Relaxed structures: ThOs2Si2

Films of ThOs2Si2 with (100) faces were cut to different thicknesses. Each has the bulk's composition, and bare surfaces. The in-plane lattice was held at the bulk's, and all atoms relaxed.

ThOs2Si2 (I4/mmm), relaxed in r2SCAN:
{"group": "I4/mmm", "cell": {"a": 4.225, "c": 9.757}, "sites": [["Os", "4d", 0, 0.5, 0.25], ["Si", "4e", 0, 0, 0.3677], ["Th", "2a", 0, 0, 0]]}

ThOs2Si2 (I4/mmm), relaxed in PBEsol:
{"group": "I4/mmm", "cell": {"a": 4.188, "c": 9.739}, "sites": [["Os", "4d", 0, 0.5, 0.25], ["Si", "4e", 0, 0, 0.3702], ["Th", "2a", 0, 0, 0]]}

The (100) surface of ThOs2Si2 (I4/mmm), 4.2 Å film, relaxed in r2SCAN:
10
Lattice="9.7567 0 0 0 4.2251 0 0 0 15.0941" pbc="T T F"
Si 1.749 2.113 6.138
Si 8.007 2.113 6.138
Os 2.636 0 6.602
Os 7.121 0 6.602
Th 4.878 2.113 6.957
Th 0 0 8.137
Os 2.243 2.113 8.492
Os 7.514 2.113 8.492
Si 3.129 0 8.956
Si 6.628 0 8.956

The (100) surface of ThOs2Si2 (I4/mmm), 4.2 Å film, relaxed in PBEsol:
10
Lattice="9.7392 0 0 0 4.1881 0 0 0 15.0941" pbc="T T F"
Si 1.504 2.094 6.239
Si 8.236 2.094 6.239
Os 2.524 0 6.587
Os 7.215 0 6.587
Th 4.87 2.094 6.951
Th 0 0 8.143
Os 2.346 2.094 8.507
Os 7.393 2.094 8.507
Si 3.366 0 8.855
Si 6.373 0 8.855

The (100) surface of ThOs2Si2 (I4/mmm), 6.3 Å film, relaxed in r2SCAN:
15
Lattice="9.7567 0 0 0 4.2251 0 0 0 17.1881" pbc="T T F"
Si 1.38 2.113 6.444
Si 8.376 2.113 6.444
Th 4.878 2.113 6.494
Os 2.5 0 6.576
Os 7.257 0 6.576
Th 0 0 8.594
Si 3.652 0 8.594
Si 6.104 0 8.594
Os 2.506 2.113 8.594
Os 7.25 2.113 8.594
Os 2.5 0 10.612
Os 7.257 0 10.612
Si 1.38 2.113 10.744
Th 4.878 2.113 10.694
Si 8.376 2.113 10.744

The (100) surface of ThOs2Si2 (I4/mmm), 6.3 Å film, relaxed in PBEsol:
15
Lattice="9.7392 0 0 0 4.1881 0 0 0 17.1881" pbc="T T F"
Si 1.343 2.094 6.452
Th 4.87 2.094 6.545
Si 8.396 2.094 6.452
Os 2.488 0 6.586
Os 7.252 0 6.586
Th 0 0 8.594
Si 3.655 0 8.594
Si 6.084 0 8.594
Os 2.491 2.094 8.594
Os 7.248 2.094 8.594
Os 2.488 0 10.602
Os 7.252 0 10.602
Th 4.87 2.094 10.643
Si 1.343 2.094 10.737
Si 8.396 2.094 10.737

The (100) surface of ThOs2Si2 (I4/mmm), 8.4 Å film, relaxed in r2SCAN:
20
Lattice="9.7567 0 0 0 4.2251 0 0 0 19.2822" pbc="T T F"
Si 1.623 2.113 6.357
Th 4.878 2.113 6.373
Si 8.134 2.113 6.357
Os 2.675 0 6.619
Os 7.082 0 6.619
Th 0 0 8.291
Os 2.552 2.113 8.606
Os 7.205 2.113 8.606
Si 3.668 0 8.751
Si 6.089 0 8.751
Si 1.21 2.113 10.531
Si 8.546 2.113 10.531
Os 2.326 0 10.676
Os 7.431 0 10.676
Th 4.878 2.113 10.991
Os 2.203 2.113 12.663
Os 7.553 2.113 12.663
Th 0 0 12.909
Si 3.256 0 12.926
Si 6.501 0 12.926

The (100) surface of ThOs2Si2 (I4/mmm), 8.4 Å film, relaxed in PBEsol:
20
Lattice="9.7392 0 0 0 4.1881 0 0 0 19.2822" pbc="T T F"
Si 1.508 2.094 6.404
Si 8.231 2.094 6.404
Th 4.87 2.094 6.472
Os 2.637 0 6.629
Os 7.102 0 6.629
Th 0 0 8.358
Os 2.532 2.094 8.612
Os 7.207 2.094 8.612
Si 3.671 0 8.74
Si 6.068 0 8.74
Si 1.198 2.094 10.543
Si 8.541 2.094 10.543
Os 2.338 0 10.67
Os 7.402 0 10.67
Th 4.87 2.094 10.924
Os 2.233 2.094 12.653
Os 7.506 2.094 12.653
Th 0 0 12.81
Si 3.362 0 12.878
Si 6.377 0 12.878
